Relaxed structures: ReSTe

Sheets with different numbers of (0001) layers were taken from layered ReSTe, stacked as in the bulk. Indices refer to the conventional cell of the ordered crystal (P63mc). Each sheet stands free in vacuum, and its atoms and in-plane lattice relaxed.

A sheet of ReSTe (P63mc), 1 layer, unstable to distortion according to a learned potential, relaxed in PBE+D3(BJ) (VASP):
3
Lattice="3.2099 0 0 -1.605 2.7799 0 0 0 16.5024" pbc="T T F"
S 1.605 0.927 6.47
Re 0 1.853 7.929
Te 1.605 0.927 10.04

A sheet of ReSTe (P63mc), 2 layers, relaxed in PBE+D3(BJ) (VASP):
6
Lattice="3.2209 0 0 -1.6104 2.7893 0 0 0 23.0645" pbc="T T F"
S 1.61 0.93 6.446
Re 0 1.86 7.899
Te 1.61 0.93 9.985
S 0 1.86 13.082
Re 1.61 0.93 14.525
Te 0 1.86 16.627

A sheet of ReSTe (P63mc), 3 layers, relaxed in PBE+D3(BJ) (VASP):
9
Lattice="3.2281 0 0 -1.614 2.7956 0 0 0 29.6266" pbc="T T F"
S 1.614 0.932 6.455
Re 0 1.864 7.904
Te 1.614 0.932 9.982
S 0 1.864 13.053
Re 1.614 0.932 14.495
Te 0 1.864 16.568
S 1.614 0.932 19.649
Re 0 1.864 21.087
Te 1.614 0.932 23.182

A sheet of ReSTe (P63mc), 4 layers, relaxed in PBE+D3(BJ) (VASP):
12
Lattice="3.2293 0 0 -1.6146 2.7966 0 0 0 36.1887" pbc="T T F"
S 1.615 0.932 6.447
Re 0 1.864 7.895
Te 1.615 0.932 9.973
S 0 1.864 13.047
Re 1.615 0.932 14.488
Te 0 1.864 16.56
S 1.615 0.932 19.626
Re 0 1.864 21.066
Te 1.615 0.932 23.139
S 0 1.864 26.22
Re 1.615 0.932 27.658
Te 0 1.864 29.753
